Relaxed structures: CrCo5

In CrCo5, a fraction x of the Cr atoms was replaced by W. Every composition used one cell of 12 atoms with 2 of these sites, and the atoms and the lattice relaxed.

CrCo5 (Pm), spin-polarized, relaxed in r2SCAN (doubtful):
{"group": "Pm", "cell": {"a": 2.504, "b": 4.0, "c": 6.624, "beta": 100.88}, "sites": [["Co", "1a", 0.3306, 0, 0.6613], ["Co", "1a", 0.6681, 0, 0.3366], ["Co", "1b", 0.1115, 0.5, 0.2226], ["Co", "1b", 0.4403, 0.5, 0.8807], ["Co", "1b", 0.7773, 0.5, 0.554], ["Cr", "1a", 0.9993, 0, 0.9988]]}

CrCo5 (started in Pm), spin-polarized, relaxed in PBEsol (doubtful):
{"group": "Amm2", "cell": {"a": 3.929, "b": 2.458, "c": 12.773}, "sites": [["Co", "2a", 0, 0, 0.3339], ["Co", "2a", 0, 0, 0.6684], ["Co", "2b", 0.5, 0, 0.2231], ["Co", "2b", 0.5, 0, 0.5575], ["Co", "2b", 0.5, 0, 0.89], ["Cr", "2a", 0, 0, 0.9997]]}

WCo5 (Pm), spin-polarized, relaxed in r2SCAN:
{"group": "Pm", "cell": {"a": 2.566, "b": 4.11, "c": 6.685, "beta": 101.03}, "sites": [["Co", "1a", 0.3218, 0, 0.6442], ["Co", "1a", 0.6699, 0, 0.3399], ["Co", "1b", 0.1159, 0.5, 0.231], ["Co", "1b", 0.4392, 0.5, 0.8784], ["Co", "1b", 0.7821, 0.5, 0.5636], ["W", "1a", 0.9982, 0, 0.9969]]}

WCo5 (Pm), spin-polarized, relaxed in PBEsol (doubtful: it relaxed to a cell whose proportions differ from the given one's by over 8%):
{"group": "Pm", "cell": {"a": 2.556, "b": 4.014, "c": 6.624, "beta": 101.12}, "sites": [["Co", "1a", 0.3253, 0, 0.6507], ["Co", "1a", 0.6702, 0, 0.3404], ["Co", "1b", 0.1153, 0.5, 0.2304], ["Co", "1b", 0.4384, 0.5, 0.8768], ["Co", "1b", 0.778, 0.5, 0.5559], ["W", "1a", 0.9998, 0, 0.9998]]}
